Cu2ZnSiO4 (C2/m)

Cu2ZnSiO4 was derived from Cu2ZnSnO4 (C2/m; itself made from CuInO2 by substitution) by replacing Sn by Si.

r2SCAN: meta-GGA DFT (our DFT code), gave the structure
HSE06: hybrid DFT (our DFT code), at the r2SCAN geometry
PBEsol: plane-wave DFT (our DFT code), relaxed for itself

Computing times, on virtual CPUs of a shared AMD EPYC server
Method | k-points | One run
r2SCAN (our DFT code) | 12×12×7 | 2.2 min on 1 CPU
PBEsol (our DFT code) | 12×12×7 | 70 s on 1 CPU
r2SCAN-L (VASP) | 12×12×7 | not given
r2SCAN+D3(BJ) (our DFT code) | 12×12×7 | 57 s on 1 CPU
HSE06 (our DFT code) | 7×7×4 | 60 s on 2 CPUs
HSEsol (our DFT code) | 7×7×4 | 60 s on 2 CPUs
One run is the wall time to compute the 8-atom cell from scratch, at fixed geometry with those k-points, plus any analysis of its bands, orbitals and charges, which differs between methods.

For the thermal conductivity, force constants were fitted to randomly displaced supercells, with k-meshes of their own, for the phonons' Boltzmann equation with three-phonon, four-phonon and isotope scattering. The crystal is perfect, ordered and at its 0 K volume, and conduction and scattering by electrons are left out. With r2SCAN or PBEsol, half of about 90 measured crystals came within a fifth and nine in ten within a factor of 2, not counting the softest and most anharmonic, for which no value is given. A learned potential lacks long-range dipole forces, and is typically 10 to 25% from DFT.

data_Cu2ZnSiO4
_symmetry_space_group_name_H-M 'C2/m'
_symmetry_Int_Tables_number 12
_cell_length_a 11.364
_cell_length_b 2.815
_cell_length_c 5.222
_cell_angle_alpha 90
_cell_angle_beta 98.06
_cell_angle_gamma 90
loop_
_atom_site_label
_atom_site_fract_x
_atom_site_fract_y
_atom_site_fract_z
O1 0.0835 0 0.2407
O2 0.4134 0 0.3409
Cu1 0.2477 0 0.2838
Zn1 0 0.5 0
Si1 0 0 0.5

At 0 K, r2SCAN finds no imaginary vibration at the zone centre.

Band gap (eV): r2SCAN gives 1.49, HSE06 gives 2.64, PBEsol gives 1.20
Formation energy (eV/atom): r2SCAN gives −1.610, PBEsol gives −1.497
Volume per atom (Å³): r2SCAN gives 10.34, PBEsol gives 10.33
Mean lattice thermal conductivity at 300 K (W/(m K)): r2SCAN gives 15.2, PBEsol gives 14.1

In r2SCAN the gap is indirect; the valence edge is mainly Cu d. The force field rigid-ion Morse has no result, as it relaxes the crystal to another structure.